Relaxed structures: Sc2AsSb

Films of Sc2AsSb with (11-20) faces were cut to different thicknesses. Each has the bulk's composition, and bare surfaces. Indices refer to the conventional cell of the ordered crystal (R-3m). The in-plane lattice was held at the bulk's, and all atoms relaxed.

The (11-20) surface of Sc2AsSb (R-3m), 3.9 Å film, relaxed in r2SCAN (VASP):
8
Lattice="7.0249 -0.0075 0 -2.267 6.5409 0 0 0 14.9704" pbc="T T F"
Sb -1.133 3.27 6.106
As 3.512 -0.004 6.504
Sc 1.256 1.564 6.879
Sc 3.501 4.969 6.879
Sc 4.635 1.699 8.092
Sc 0.123 4.835 8.092
As 2.379 3.267 8.466
Sb 0 0 8.864

The (11-20) surface of Sc2AsSb (R-3m), 3.9 Å film, relaxed in PBEsol (Quantum ESPRESSO):
8
Lattice="6.9396 -0.0007 0 -2.2333 6.4436 0 0 0 14.9704" pbc="T T F"
Sb -1.117 3.222 6.117
As 3.47 0 6.506
Sc 1.239 1.541 6.866
Sc 3.467 4.902 6.866
Sc 4.584 1.681 8.104
Sc 0.123 4.762 8.104
As 2.353 3.221 8.465
Sb 0 0 8.854

The (11-20) surface of Sc2AsSb (R-3m), 5.9 Å film, relaxed in r2SCAN (VASP):
12
Lattice="7.0249 -0.0075 0 -2.267 6.5409 0 0 0 16.9409" pbc="T T F"
Sb -1.133 3.27 6.201
As 3.512 -0.004 6.456
Sc 1.353 1.632 6.628
Sc 3.405 4.901 6.628
Sb 0 0 8.47
Sc 4.607 1.615 8.47
As 2.379 3.267 8.47
Sc 0.151 4.918 8.47
Sc 1.353 1.632 10.313
Sc 3.405 4.901 10.313
As 3.512 -0.004 10.485
Sb -1.133 3.27 10.74

The (11-20) surface of Sc2AsSb (R-3m), 5.9 Å film, relaxed in PBEsol (Quantum ESPRESSO):
12
Lattice="6.9396 -0.0007 0 -2.2333 6.4436 0 0 0 16.9409" pbc="T T F"
Sb -1.117 3.222 6.226
As 3.47 0 6.463
Sc 1.335 1.618 6.641
Sc 3.371 4.825 6.641
Sb 0 0 8.47
Sc 4.548 1.592 8.47
As 2.353 3.221 8.47
Sc 0.159 4.851 8.47
Sc 1.335 1.618 10.299
Sc 3.371 4.825 10.299
As 3.47 0 10.478
Sb -1.117 3.222 10.715

The (11-20) surface of Sc2AsSb (R-3m), 7.9 Å film, relaxed in r2SCAN (VASP):
16
Lattice="7.0249 -0.0075 0 -2.267 6.5409 0 0 0 18.9113" pbc="T T F"
Sb -1.133 3.27 6.188
As 3.512 -0.004 6.426
Sc 1.317 1.635 6.707
Sc 3.441 4.899 6.707
Sc 4.592 1.604 8.272
Sc 0.166 4.929 8.272
Sb 0 0 8.533
As 2.379 3.267 8.489
As 3.512 -0.004 10.422
Sb -1.133 3.27 10.378
Sc 1.299 1.659 10.639
Sc 3.459 4.875 10.639
Sc 4.575 1.628 12.204
Sc 0.183 4.905 12.204
As 2.379 3.267 12.485
Sb 0 0 12.724

The (11-20) surface of Sc2AsSb (R-3m), 7.9 Å film, relaxed in PBEsol (Quantum ESPRESSO):
16
Lattice="6.9396 -0.0007 0 -2.2333 6.4436 0 0 0 18.9113" pbc="T T F"
Sb -1.117 3.222 6.238
As 3.47 0 6.438
Sc 1.304 1.614 6.74
Sc 3.403 4.829 6.74
Sc 4.528 1.573 8.31
Sc 0.178 4.87 8.31
As 2.353 3.221 8.525
Sb 0 0 8.561
Sb -1.117 3.222 10.35
As 3.47 0 10.386
Sc 1.295 1.648 10.601
Sc 3.412 4.795 10.601
Sc 4.519 1.607 12.171
Sc 0.187 4.836 12.171
As 2.353 3.221 12.473
Sb 0 0 12.673
